Computed properties of Pd4AgO8 (C2/m)

The starting structure is a calculated one from the Alexandria database (agm006054402).

The geometry is from r2SCAN (our DFT code, 500 eV cutoff) under symmetry constraints. Single-point runs followed with the hybrid HSE06 (our DFT code). Values from PBEsol (our DFT code) follow a separate relaxation.

Computing times, on virtual CPUs of a shared AMD EPYC server
Method | k-points | One run
r2SCAN (our DFT code) | 6×6×5 | 99 s on 1 CPU
r2SCAN (VASP) | 6×6×5 | not given
PBEsol (our DFT code) | 6×6×5 | 54 s on 1 CPU
r2SCAN+rVV10 (our DFT code) | 6×6×5 | 87 s on 2 CPUs
HSE06 (our DFT code) | 6×6×5 | 80 s on 6 CPUs
HSE12s (our DFT code) | 6×6×5 | 91 s on 6 CPUs
One run is the wall time to compute the 13-atom cell from scratch, at fixed geometry with those k-points, plus any analysis of its bands, orbitals and charges, which differs between methods.

HSE06 tends to make a metal's bands too wide and its moments too large, so a GGA is often nearer to measurement. The density of states is a broadened average over interpolated bands, and can be 20% or more from the value at the Fermi level itself.

The crystal is monoclinic (C2/m). Its primitive cell in fractional coordinates:
a, b, c = 6.139, 6.139, 5.844 Å; α, β, γ = 106.97°, 106.97°, 59.95°
O 0.1127 0.1127 0.6856
O 0.8873 0.8873 0.3144
O 0.3845 0.3845 0.3235
O 0.6155 0.6155 0.6765
O 0.8865 0.3724 0.3155
O 0.1135 0.6276 0.6845
O 0.6276 0.1135 0.6845
O 0.3724 0.8865 0.3155
Pd 0.7489 0.2511 0.5
Pd 0.2511 0.7489 0.5
Pd 0.2525 0.2525 0.5106
Pd 0.7475 0.7475 0.4894
Ag 0 0 0

Property | Method and value
Formation energy (eV/atom) | r2SCAN gives −0.387, PBEsol gives −0.364
Volume per atom (Å³) | r2SCAN gives 13.81, PBEsol gives 13.65
Bulk modulus (GPa) | PBEsol gives 64
Density of states within 0.4 eV of E_F (states/eV per atom) | r2SCAN gives 0.53, HSE06 gives 0.42, PBEsol gives 0.50
Shear modulus (GPa) | PBEsol gives 17
Debye temperature from elasticity (K) | PBEsol gives 230

It has no band gap in r2SCAN, and the states at the Fermi level are mainly Pd d and O p. It has none in HSE06 or HSE12s either. In VASP, r2SCAN gives a formation energy of −0.432 eV/atom.

At 0 K, PBEsol finds no imaginary vibration at the zone centre.